Crystal record: NiAuSn8 (C222)

NiAuSn8 was modelled from PdAuSn8 (C2; itself made from AuSn4 by substitution) by replacing Pd by Ni.

Structure relaxed by PBEsol in a DFT program. Relaxed separately: the machine-learned potential MACE-MPA-0.

Computing times, on virtual CPUs of a shared Intel Xeon (Granite Rapids) server
Method | k-points | One run
PBEsol | 6×6×5 | 3.6 min on 1 CPU
MACE-MPA-0 | n/a | under 1 s on 1 CPU
One run is the wall time to compute the 10-atom cell from scratch, at fixed geometry with those k-points, plus any analysis of its bands, orbitals and charges, which differs between methods.

The density of states is a broadened average over interpolated bands, and can be 20% or more from the value at the Fermi level itself. The properties listed below are for a state with no moment on Ni.

The crystal is orthorhombic (C222). Its primitive cell in POSCAR format:
NiAuSn8
1.0
3.387 5.602 0.0002
-6.5462 -0.0348 0.0002
0.0002 -0.0003 6.4268
Ni Sn Au
1 8 1
Direct
0.008 0.992 0
0.5623 0.7938 0.8422
0.2062 0.4377 0.1578
0.0344 0.2734 0.6818
0.7266 0.9656 0.3182
0.9816 0.7105 0.6818
0.2895 0.0184 0.3182
0.4537 0.1901 0.8422
0.8099 0.5463 0.1578
0.508 0.492 0.5

Formation energy (eV/atom): PBEsol gives −0.149, MACE-MPA-0 gives −0.091
Volume per atom (Å³): PBEsol gives 23.49, MACE-MPA-0 gives 24.71
Bulk modulus (GPa): MACE-MPA-0 gives 54
Density of states at E_F (states/eV per atom): PBEsol gives 0.39

It has no band gap in PBEsol.

At 0 K, MACE-MPA-0 finds no imaginary vibration in a supercell of 80 atoms.